Relaxed structures: Cd8SSeTe6

One point defect at a time was put into Cd8SSeTe6: Cd vacancy (site 2 of 8); Te vacancy (site 5 of 6); Cd-on-Te antisite (site 6 of 6). The perfect cell has 32 atoms. Its lattice was held, and the atoms relaxed.

Cd8SSeTe6 (Cm), relaxed in r2SCAN:
{"group": "Cm", "cell": {"a": 29.76, "b": 4.545, "c": 7.86, "beta": 94.98}, "sites": [["Cd", "2a", 0.122, 0.5, 0.8763], ["Cd", "2a", 0.1229, 0, 0.3719], ["Cd", "2a", 0.2509, 0, 0.7497], ["Cd", "2a", 0.2536, 0.5, 0.2513], ["Cd", "2a", 0.382, 0.5, 0.6366], ["Cd", "2a", 0.3825, 0, 0.1184], ["Cd", "2a", 0.4912, 0.5, 0.9971], ["Cd", "2a", 0.4943, 0, 0.4983], ["S", "2a", 0.4051, 0.5, 0.9689], ["Se", "2a", 0.4049, 0, 0.4678], ["Te", "2a", 0.0266, 0.5, 0.8447], ["Te", "2a", 0.0276, 0, 0.3402], ["Te", "2a", 0.1557, 0, 0.7188], ["Te", "2a", 0.1579, 0.5, 0.2192], ["Te", "2a", 0.2861, 0.5, 0.5976], ["Te", "2a", 0.2869, 0, 0.093]]}

Cd8SSeTe6 (Cm), relaxed in PBEsol:
{"group": "Cm", "cell": {"a": 29.451, "b": 4.502, "c": 7.78, "beta": 94.95}, "sites": [["Cd", "2a", 0.0057, 0.5, 0.5017], ["Cd", "2a", 0.0088, 0, 0.003], ["Cd", "2a", 0.1175, 0.5, 0.8818], ["Cd", "2a", 0.1179, 0, 0.3631], ["Cd", "2a", 0.2464, 0, 0.7487], ["Cd", "2a", 0.2492, 0.5, 0.2504], ["Cd", "2a", 0.3771, 0.5, 0.6282], ["Cd", "2a", 0.3779, 0, 0.1236], ["S", "2a", 0.095, 0, 0.0309], ["Se", "2a", 0.0953, 0.5, 0.5322], ["Te", "2a", 0.2132, 0.5, 0.9071], ["Te", "2a", 0.214, 0, 0.4023], ["Te", "2a", 0.342, 0, 0.7807], ["Te", "2a", 0.3443, 0.5, 0.2813], ["Te", "2a", 0.4724, 0.5, 0.6598], ["Te", "2a", 0.4733, 0, 0.1551]]}

A neutral Cd vacancy (site 2 of 8) in Cd8SSeTe6 (Cm), 32-atom cell, relaxed in r2SCAN:
31
Lattice="-0.6897 -4.5451 7.8301 0.6897 -4.5451 -7.8301 14.8802 2.2726 0.0144" pbc="T T T"
Cd 8.108 -2.411 -5.912
Te 1.238 -4.544 -5.169
Cd 4.041 -4.54 -4.906
Se 12.345 -4.55 -4.158
Cd 14.914 -4.552 -3.925
Te 8.789 -2.257 -3.152
Cd 11.681 -2.361 -2.795
Te 4.848 -4.533 -2.194
Cd 7.695 -4.545 -1.93
Cd 7.708 -0.013 -1.783
Te 0.931 -6.817 -1.231
Te 0.867 -2.271 -1.212
Cd 3.727 -6.817 -0.968
Cd 3.672 -2.271 -0.966
S 12.057 -6.709 -0.294
S 12.067 -2.373 -0.285
Cd 14.506 -6.796 -0.03
Cd 14.518 -2.292 -0.016
Te 8.443 -4.549 0.783
Cd 11.35 -4.541 0.834
Te 8.822 -0.006 0.788
Te 4.561 -6.823 1.731
Te 4.556 -2.254 1.721
Cd 7.414 -2.145 1.913
Te 0.588 -4.541 2.668
Cd 3.408 -4.536 2.938
Se 11.652 -4.545 3.665
Cd 14.256 -4.535 3.907
Te 8.082 -2.298 4.68
Cd 10.972 -2.193 5.027
Te 4.19 -4.555 5.66

A neutral Cd vacancy (site 2 of 8) in Cd8SSeTe6 (Cm), 32-atom cell, relaxed in PBEsol:
31
Lattice="-0.681 -4.5018 7.7504 0.681 -4.5018 -7.7504 14.7256 2.2509 0.0171" pbc="T T T"
Cd 8.031 -2.396 -5.853
Te 1.22 -4.504 -5.119
Cd 3.996 -4.498 -4.855
Se 12.194 -4.507 -4.153
Cd 14.747 -4.513 -3.888
Te 8.701 -2.231 -3.116
Cd 11.564 -2.352 -2.762
Te 4.795 -4.49 -2.168
Cd 7.613 -4.499 -1.905
Cd 7.637 -0.012 -1.744
Te 0.91 -6.755 -1.223
Te 0.853 -2.251 -1.199
Cd 3.68 -6.755 -0.957
Cd 3.632 -2.248 -0.953
S 11.909 -6.667 -0.279
S 11.923 -2.329 -0.269
Cd 14.346 -6.732 -0.03
Cd 14.363 -2.275 -0.014
Te 8.357 -4.502 0.784
Cd 11.234 -4.497 0.817
Te 8.786 -0.001 0.792
Te 4.522 -6.761 1.714
Te 4.519 -2.23 1.706
Cd 7.348 -2.108 1.892
Te 0.587 -4.499 2.639
Cd 3.382 -4.494 2.912
Se 11.517 -4.501 3.627
Cd 14.105 -4.492 3.866
Te 8.001 -2.276 4.637
Cd 10.861 -2.158 4.979
Te 4.157 -4.512 5.611

A neutral Te vacancy (site 5 of 6) in Cd8SSeTe6 (Cm), 32-atom cell, relaxed in r2SCAN:
31
Lattice="-0.6897 -4.5451 7.8301 0.6897 -4.5451 -7.8301 14.8802 2.2726 0.0144" pbc="T T T"
Cd 3.935 -4.544 -5.752
Cd 8.137 -2.304 -5.695
Te 1.206 -4.533 -5.238
Se 12.418 -4.538 -4.115
Cd 15.078 -4.569 -3.878
Te 8.575 -2.459 -2.933
Cd 11.47 -2.317 -2.784
Cd 6.831 -4.56 -1.708
Te 1.22 -6.737 -1.267
Te 1.165 -2.346 -1.28
Cd 4.188 -6.156 -1.122
Cd 4.142 -2.833 -1.112
S 12.202 -6.808 -0.257
S 12.121 -2.286 -0.219
Cd 14.686 -2.285 -0.116
Te 8.398 -4.558 0.785
Te 8.498 0.004 0.764
Cd 11.275 -4.564 0.923
Cd 11.335 0.016 0.95
Te 4.595 -6.704 1.702
Te 4.588 -2.395 1.715
Cd 7.458 -2.25 2.119
Te 0.552 -4.562 2.63
Cd 3.349 -4.564 3.14
Se 11.62 -4.56 3.721
Cd 14.291 -4.521 3.946
Te 7.898 -2.108 4.883
Cd 10.791 -2.237 5.027
Te 4.07 -4.539 5.847
Cd 6.898 -4.552 5.86
Cd 14.111 -2.26 7.65

A neutral Te vacancy (site 5 of 6) in Cd8SSeTe6 (Cm), 32-atom cell, relaxed in PBEsol:
31
Lattice="-0.681 -4.5018 7.7504 0.681 -4.5018 -7.7504 14.7256 2.2509 0.0171" pbc="T T T"
Cd 3.903 -4.5 -5.695
Cd 8.052 -2.282 -5.63
Te 1.192 -4.488 -5.184
Se 12.284 -4.494 -4.074
Cd 14.924 -4.526 -3.838
Te 8.473 -2.442 -2.89
Cd 11.346 -2.295 -2.752
Cd 6.736 -4.511 -1.683
Te 1.222 -6.671 -1.256
Te 1.174 -2.329 -1.271
Cd 4.143 -6.1 -1.112
Cd 4.109 -2.834 -1.107
S 12.085 -6.743 -0.253
S 11.996 -2.263 -0.215
Cd 14.538 -2.261 -0.116
Te 8.307 -4.513 0.774
Te 8.405 0.005 0.754
Cd 11.161 -4.522 0.91
Cd 11.218 0.019 0.937
Te 4.554 -6.627 1.68
Te 4.547 -2.383 1.69
Cd 7.38 -2.227 2.104
Te 0.551 -4.52 2.599
Cd 3.319 -4.517 3.118
Se 11.492 -4.515 3.683
Cd 14.143 -4.478 3.908
Te 7.804 -2.073 4.849
Cd 10.676 -2.213 4.98
Te 4.01 -4.496 5.81
Cd 6.813 -4.504 5.8
Cd 13.984 -2.242 7.572

A neutral Cd-on-Te antisite (site 6 of 6) in Cd8SSeTe6 (Cm), 32-atom cell, relaxed in r2SCAN:
32
Lattice="-0.6897 -4.5451 7.8301 0.6897 -4.5451 -7.8301 14.8802 2.2726 0.0144" pbc="T T T"
Cd 7.993 -2.274 -5.872
Cd 4.205 -4.732 -5.12
Te 1.345 -4.589 -5.063
Se 12.392 -4.539 -4.073
Cd 15.014 -4.537 -3.8
Cd 0.872 -2.282 -3.523
Te 8.835 -2.255 -3.173
Cd 11.663 -2.202 -2.779
Te 4.937 -4.642 -2.396
Cd 7.77 -4.576 -1.978
Cd 3.418 -2.297 -1.916
Te 0.831 -6.811 -1.08
Cd 3.713 -6.802 -1.034
Cd 0.857 -2.273 -0.638
S 11.916 -6.785 -0.128
S 11.928 -2.301 -0.108
Cd 14.395 -6.756 0.224
Cd 14.402 -2.338 0.242
Te 8.405 0.009 0.705
Te 8.466 -4.553 0.761
Cd 11.228 0.002 1.046
Te 4.405 -2.274 1.088
Cd 11.277 -4.543 1.242
Te 4.493 -6.816 1.667
Cd 7.184 -2.274 1.823
Cd 3.497 -4.359 2.695
Te 0.643 -4.502 2.784
Se 12.127 -4.546 3.913
Te 8.118 -2.291 4.534
Cd 10.949 -2.339 5.024
Te 4.173 -4.451 5.427
Cd 6.976 -4.517 5.821

A neutral Cd-on-Te antisite (site 6 of 6) in Cd8SSeTe6 (Cm), 32-atom cell, relaxed in PBEsol:
32
Lattice="-0.681 -4.5018 7.7504 0.681 -4.5018 -7.7504 14.7256 2.2509 0.0171" pbc="T T T"
Cd 4.121 -4.676 -5.08
Te 1.3 -4.472 -4.993
Se 12.254 -4.499 -4.043
Cd 14.867 -4.499 -3.852
Cd 0.761 -2.259 -3.293
Te 8.748 -2.236 -3.155
Cd 11.55 -2.189 -2.752
Te 4.868 -4.582 -2.38
Cd 7.676 -4.522 -1.966
Cd 3.35 -2.272 -1.901
Te 0.858 -6.752 -1.152
Cd 3.697 -6.739 -1.022
Cd 0.962 -2.251 -0.319
S 11.819 -6.73 -0.141
S 11.842 -2.274 -0.122
Cd 14.279 -6.611 0.203
Cd 14.296 -2.4 0.217
Te 8.393 -4.505 0.742
Te 8.321 0.007 0.675
Te 4.318 -2.248 1.049
Cd 11.128 -0.003 1.024
Cd 11.197 -4.499 1.207
Te 4.453 -6.749 1.653
Cd 7.104 -2.25 1.782
Cd 7.238 -6.754 1.922
Cd 3.422 -4.323 2.65
Te 0.611 -4.534 2.771
Se 11.997 -4.499 3.883
Te 8.009 -2.265 4.473
Cd 10.825 -2.309 4.97
Te 4.113 -4.42 5.357
Cd 6.892 -4.484 5.741
